Relaxed structures: SiSn

The crystal structure of SiSn was changed from P3m1 to zinc blende, rocksalt, wurtzite or NiAs type. The composition was held, and the atoms and the lattice relaxed within each structure's symmetry.

SiSn (P3m1), relaxed in r2SCAN (VASP):
{"group": "P3m1", "cell": {"a": 4.235, "c": 13.986}, "sites": [["Si", "1a", 0, 0, 0.2854], ["Si", "1a", 0, 0, 0.7864], ["Si", "1a", 0, 0, 0.9557], ["Si", "1c", "2/3", "1/3", 0.5356], ["Sn", "1a", 0, 0, 0.4725], ["Sn", "1c", "2/3", "1/3", 0.0194], ["Sn", "1c", "2/3", "1/3", 0.2227], ["Sn", "1c", "2/3", "1/3", 0.7223]]}

SiSn (P3m1), relaxed in PBEsol (GPAW):
{"group": "P3m1", "cell": {"a": 4.221, "c": 13.912}, "sites": [["Si", "1a", 0, 0, 0.2852], ["Si", "1a", 0, 0, 0.7861], ["Si", "1a", 0, 0, 0.9562], ["Si", "1c", "2/3", "1/3", 0.5354], ["Sn", "1a", 0, 0, 0.4725], ["Sn", "1c", "2/3", "1/3", 0.0197], ["Sn", "1c", "2/3", "1/3", 0.2225], ["Sn", "1c", "2/3", "1/3", 0.7224]]}

SiSn (P3m1), relaxed in LDA (VASP):
{"group": "P3m1", "cell": {"a": 4.195, "c": 13.824}, "sites": [["Si", "1a", 0, 0, 0.2851], ["Si", "1a", 0, 0, 0.786], ["Si", "1a", 0, 0, 0.9564], ["Si", "1c", "2/3", "1/3", 0.5354], ["Sn", "1a", 0, 0, 0.4724], ["Sn", "1c", "2/3", "1/3", 0.0198], ["Sn", "1c", "2/3", "1/3", 0.2225], ["Sn", "1c", "2/3", "1/3", 0.7223]]}

SiSn (Fm-3m), relaxed in LDA (VASP):
{"group": "Fm-3m", "cell": {"a": 5.549}, "sites": [["Si", "4b", 0, 0, 0.5], ["Sn", "4a", 0, 0, 0]]}

SiSn (P63/mmc), relaxed in r2SCAN (VASP):
{"group": "P6_3/mmc", "cell": {"a": 3.875, "c": 6.92}, "sites": [["Si", "2c", "1/3", "2/3", 0.25], ["Sn", "2a", 0, 0, 0]]}

SiSn (P63/mmc), relaxed in LDA (VASP):
{"group": "P6_3/mmc", "cell": {"a": 3.79, "c": 6.941}, "sites": [["Si", "2c", "1/3", "2/3", 0.25], ["Sn", "2a", 0, 0, 0]]}
